Computed properties of Ti5Hf (Amm2)

This crystal was modelled from Ti5Nb (Amm2) by replacing Nb by Ta, then replacing Ta by Hf.

Structure relaxed by r2SCAN in the program VASP. Relaxed separately: PBEsol (VASP) and the machine-learned potential PET-OMat-S.

Computing times, on virtual CPUs of a shared Intel Xeon server
Method | k-points | One run
r2SCAN (VASP) | 12×8×12 | not given
r2SCAN (GPAW) | 12×8×12 | 25 min on 8 CPUs
PBEsol (VASP) | 12×8×12 | not given
MS-PBEl (VASP) | 12×8×12 | not given
PET-OMat-S | n/a | under 1 s on 1 CPU
One run is the wall time to compute the 6-atom cell from scratch, at fixed geometry with those k-points, plus any analysis of its bands, orbitals and charges, which differs between methods.

The density of states is a broadened average over interpolated bands, and can be 20% or more from the value at the Fermi level itself.

The crystal is orthorhombic (Amm2). Its primitive cell in extended XYZ format, in Å:
6
Lattice="0 -2.9921 0 0 0 -4.7015 7.7498 1.4961 0" pbc="T T T"
Ti 0.227 0 0
Ti 2.746 -1.496 0
Ti 5.285 0 0
Ti 4.423 -1.496 -2.351
Ti 1.941 0 -2.351
Hf 7.076 0 -2.351

Property | r2SCAN | PBEsol | PET-OMat-S
Formation energy (eV/atom) | 0.024 | 0.024 | 0.025
Volume per atom (Å³) | 18.17 | 17.50 | 18.22
Bulk modulus (GPa) | n/a | n/a | 103
Density of states at E_F (states/eV per atom) | 0.94 | 1.15 | n/a

It has no band gap in r2SCAN, and the states at the Fermi level are mainly Ti d.

At 0 K, PET-OMat-S finds no imaginary vibration in a supercell of 48 atoms. In r2SCAN it is unstable against its elements.